Relaxed structures: HfZrN2

In HfZrN2, every Zr atom was replaced by Ti or Mo. Each began in the structure of HfZrN2, and the atoms and the lattice relaxed within its symmetry.

HfZrN2 (C2/m), relaxed in vdW-DF-cx (SIESTA):
{"group": "C2/m", "cell": {"a": 12.194, "b": 3.155, "c": 5.465, "beta": 116.61}, "sites": [["Hf", "4i", 0.1245, 0.5, 0.2916], ["N", "2a", 0, 0, 0], ["N", "2d", 0, 0.5, 0.5], ["N", "4i", 0.2489, 0, 0.2558], ["Zr", "4i", 0.1256, 0, 0.7918]]}

HfTiN2 (C2/m), relaxed in r2SCAN (VASP):
{"group": "C2/m", "cell": {"a": 11.788, "b": 3.047, "c": 5.259, "beta": 116.16}, "sites": [["Hf", "4i", 0.1243, 0.5, 0.2925], ["N", "2a", 0, 0, 0], ["N", "2d", 0, 0.5, 0.5], ["N", "4i", 0.249, 0.5, 0.7574], ["Ti", "4i", 0.1274, 0, 0.7922]]}

HfTiN2 (C2/m), relaxed in PBEsol (VASP):
{"group": "C2/m", "cell": {"a": 11.699, "b": 3.03, "c": 5.228, "beta": 116.17}, "sites": [["Hf", "4i", 0.1247, 0.5, 0.2922], ["N", "2a", 0, 0, 0], ["N", "2d", 0, 0.5, 0.5], ["N", "4i", 0.2485, 0.5, 0.7588], ["Ti", "4i", 0.1266, 0, 0.7919]]}

HfTiN2 (C2/m), relaxed in vdW-DF-cx (SIESTA):
{"group": "C2/m", "cell": {"a": 11.784, "b": 3.044, "c": 5.256, "beta": 116.09}, "sites": [["Hf", "4i", 0.1247, 0.5, 0.2922], ["N", "2a", 0, 0, 0], ["N", "2d", 0, 0.5, 0.5], ["N", "4i", 0.2484, 0.5, 0.7595], ["Ti", "4i", 0.1265, 0, 0.7918]]}

HfMoN2 (C2/m), relaxed in r2SCAN (VASP):
{"group": "C2/m", "cell": {"a": 12.267, "b": 2.986, "c": 5.146, "beta": 114.76}, "sites": [["Hf", "4i", 0.1247, 0.5, 0.9563], ["Mo", "4i", 0.1245, 0, 0.4621], ["N", "2a", 0, 0, 0], ["N", "2d", 0, 0.5, 0.5], ["N", "4i", 0.2477, 0.5, 0.7366]]}

HfMoN2 (C2/m), relaxed in PBEsol (VASP):
{"group": "C2/m", "cell": {"a": 12.144, "b": 2.974, "c": 5.124, "beta": 114.91}, "sites": [["Hf", "4i", 0.1252, 0.5, 0.9572], ["Mo", "4i", 0.1241, 0, 0.4605], ["N", "2a", 0, 0, 0], ["N", "2d", 0, 0.5, 0.5], ["N", "4i", 0.2473, 0.5, 0.7326]]}

HfMoN2 (C2/m), relaxed in vdW-DF-cx (SIESTA):
{"group": "C2/m", "cell": {"a": 12.239, "b": 2.986, "c": 5.144, "beta": 114.79}, "sites": [["Hf", "4i", 0.1251, 0.5, 0.9571], ["Mo", "4i", 0.1242, 0, 0.4607], ["N", "2a", 0, 0, 0], ["N", "2d", 0, 0.5, 0.5], ["N", "4i", 0.2475, 0.5, 0.7329]]}

HfTiN2 (C2/m), held on the lattice of HfZrN2, relaxed in r2SCAN (VASP):
{"group": "C2/m", "cell": {"a": 12.191, "b": 3.161, "c": 5.477, "beta": 116.68}, "sites": [["Hf", "4i", 0.1227, 0.5, 0.2939], ["N", "2a", 0, 0, 0], ["N", "2d", 0, 0.5, 0.5], ["N", "4i", 0.25, 0.5, 0.7539], ["Ti", "4i", 0.1313, 0, 0.795]]}

HfTiN2 (C2/m), held on the lattice of HfZrN2, relaxed in PBEsol (VASP):
{"group": "C2/m", "cell": {"a": 12.109, "b": 3.143, "c": 5.444, "beta": 116.7}, "sites": [["Hf", "4i", 0.1231, 0.5, 0.2933], ["N", "2a", 0, 0, 0], ["N", "2d", 0, 0.5, 0.5], ["N", "4i", 0.2496, 0.5, 0.7556], ["Ti", "4i", 0.1303, 0, 0.795]]}

HfTiN2 (C2/m), held on the lattice of HfZrN2, relaxed in vdW-DF-cx (SIESTA):
{"group": "C2/m", "cell": {"a": 12.194, "b": 3.155, "c": 5.465, "beta": 116.61}, "sites": [["Hf", "4i", 0.1232, 0.5, 0.2933], ["N", "2a", 0, 0, 0], ["N", "2d", 0, 0.5, 0.5], ["N", "4i", 0.2494, 0.5, 0.7566], ["Ti", "4i", 0.13, 0, 0.7946]]}
